Hf6Te7Se5 (Pm)

This crystal was modelled from SnS2 (R-3m) by replacing S by Se, then replacing Sn by Hf, then replacing 58.3% of the Se by Te in an ordered pattern.

The geometry is from r2SCAN+D3(BJ) (VASP, 450 eV cutoff) under symmetry constraints. Single-point runs followed with GAM (VASP). Values from rev-vdW-DF2 (VASP) follow a separate relaxation.

Computing times, on virtual CPUs of a shared Intel Xeon server
Method | k-points | One run
r2SCAN+D3(BJ) (VASP) | 9×5×2 | not given
r2SCAN+D3(BJ) (GPAW) | 9×5×2 | 8.2 min on 8 CPUs
rev-vdW-DF2 (VASP) | 9×5×2 | not given
GAM (VASP) | 9×5×2 | not given
One run is the wall time to compute the 18-atom cell from scratch, at fixed geometry with those k-points, plus any analysis of its bands, orbitals and charges, which differs between methods.

GAM is a nonseparable gradient functional of the Minnesota family, made for molecules, including those with transition metals. The density of states is a broadened average over interpolated bands, and can be 20% or more from the value at the Fermi level itself.

Monoclinic, Pm (No. 6), with a = 6.692 Å, b = 3.872 Å, c = 20.158 Å, β = 96.0°
Te 1a (0.824, 0, 0.5746), 1a (0.160, 0, 0.4278), 1a (0.772, 0, 0.2477), 1a (0.212, 0, 0.7551), 1a (0.655, 0, 0.9063), 1b (0.877, 1/2, 0.0838), 1a (0.378, 0, 0.0857)
Se 1b (0.329, 1/2, 0.5913), 1b (0.654, 1/2, 0.4108), 1b (0.273, 1/2, 0.2632), 1b (0.710, 1/2, 0.7385), 1b (0.159, 1/2, 0.9214)
Hf 1a (0.020, 0, 0.9940), 1b (0.511, 1/2, 0.9952), 1b (0.019, 1/2, 0.6645), 1a (0.519, 0, 0.6651), 1b (0.965, 1/2, 0.3381), 1a (0.464, 0, 0.3370)

Method | Formation energy (eV/atom) | Volume per atom (Å³) | Density of states within 0.4 eV of E_F (states/eV per atom)
r2SCAN+D3(BJ) | −1.211 | 28.86 | 0.15
rev-vdW-DF2 | −1.023 | 28.31 | 0.22
GAM | n/a | n/a | 0.20

It has no band gap in r2SCAN+D3(BJ), and the states at the Fermi level are mainly Hf d and Te p.

Its r2SCAN+D3(BJ) energy of mixing from HfSe2 and HfTe2 in the R-3m structure is +12 meV/atom.